Computed properties of CaTiIrAl (P4222)

This crystal was derived from MgTiIrAl (F-43m) by replacing Mg by Ca, then rearranging the Al and Ti atoms into a pattern of space group P4222.

Method
The geometry is from r2SCAN (VASP, 450 eV cutoff) under symmetry constraints. Single-point runs followed with the hybrid HSE06 (VASP). Values from PBEsol (VASP) follow a separate relaxation.

Computing times, on virtual CPUs of a shared AMD EPYC server
Method | k-points | One run
r2SCAN (VASP) | 5×5×5 | not given
r2SCAN (GPAW) | 5×5×5 | 13 min on 8 CPUs
PBEsol (VASP) | 5×5×5 | not given
r2SCAN+rVV10 (VASP) | 5×5×5 | not given
TASK (VASP) | 5×5×5 | not given
HSE06 (VASP) | 3×3×3 | not given
HSE12s (VASP) | 3×3×3 | not given
One run is the wall time to compute the 16-atom cell from scratch, at fixed geometry with those k-points, plus any analysis of its bands, orbitals and charges, which differs between methods.

A machine-learned potential finds that this structure, once disturbed, distorts and gains at least 155 meV per atom. Spin-orbit coupling is left out of the properties listed below, though the crystal holds Ir. The density of states is a broadened average over interpolated bands, and can be 20% or more from the value at the Fermi level itself.

Structure
The crystal is tetragonal (P4222). Its primitive cell in POSCAR format:
CaTiIrAl
1.0
0 0 6.5146
6.5146 0 0
0 6.4615 0
Ca Al Ti Ir
4 4 4 4
Direct
0.0051 0.9949 0
0.0051 0.5051 0.5
0.4949 0.9949 0.5
0.4949 0.5051 0
0.25 0.25 0.25
0.25 0.75 0.75
0.75 0.75 0.75
0.25 0.75 0.25
0.75 0.25 0.75
0.75 0.75 0.25
0.75 0.25 0.25
0.25 0.25 0.75
0.5143 0.4857 0.5
0.5143 0.0143 0
0.9857 0.4857 0
0.9857 0.0143 0.5

Stability
At 0 K, the machine-learned potential PET-OMAD-S finds no imaginary vibration at the zone centre. In r2SCAN another ordering, of space group F-43m, lies 104 meV/atom lower.

Properties
Property | Method and value
Band gap (eV) | r2SCAN gives 0.02, HSE06 gives 0.44, PBEsol gives 0.00
Formation energy (eV/atom) | r2SCAN gives −0.389, PBEsol gives −0.324
Volume per atom (Å³) | r2SCAN gives 17.14, PBEsol gives 16.76
Density of states within 0.4 eV of E_F (states/eV per atom) | PBEsol gives 0.49